Crystal record: HfIrAgSn (I-4m2)

This crystal was derived from HfIrRhSn (I-4m2) by replacing Rh by Ag.

Method
The geometry is from r2SCAN (our DFT code, 500 eV cutoff) under symmetry constraints. Single-point runs followed with the hybrid HSE06 (our DFT code) and the hybrid HSEsol+SOC (our DFT code). Values from PBEsol (our DFT code) follow a separate relaxation.

Computing times, on virtual CPUs of a shared AMD EPYC server
Method | k-points | One run
r2SCAN (our DFT code) | 11×11×11 | 85 s on 1 CPU
r2SCAN (GPAW) | 11×11×11 | not given
PBEsol (our DFT code) | 11×11×11 | 50 s on 1 CPU
SCAN+rVV10 (VASP) | 11×11×11 | not given
HSE06 (our DFT code) | 6×6×6 | 38 s on 2 CPUs
HSEsol+SOC (our DFT code) | 6×6×6 | 1.7 min on 6 CPUs
One run is the wall time to compute the 4-atom cell from scratch, at fixed geometry with those k-points, plus any analysis of its bands, orbitals and charges, which differs between methods.

HSEsol is HSE06's screened hybrid on PBEsol in place of PBE.

Structure
The crystal is tetragonal (I-4m2). Its primitive cell in JSON:
{"lattice_angstrom": [[-2.2636, 2.2636, 3.504], [2.2636, -2.2636, 3.504], [2.2636, 2.2636, -3.504]], "species": ["Ag", "Sn", "Hf", "Ir"], "fractional": [[0.25, 0.75, 0.5], [0.5, 0.5, 0.0], [0.0, 0.0, 0.0], [0.75, 0.25, 0.5]]}

Properties
Property | Method and value
Band gap (eV) | r2SCAN gives 0.20, HSE06 gives 0.43, PBEsol gives 0.14, HSEsol+SOC gives 0.49
Formation energy (eV/atom) | r2SCAN gives −0.375, PBEsol gives −0.375
Volume per atom (Å³) | r2SCAN gives 17.95, PBEsol gives 17.66
Highest TO phonon at Γ (cm⁻¹) | PBEsol gives 157

Stability
At 0 K, PBEsol finds it unstable against strain.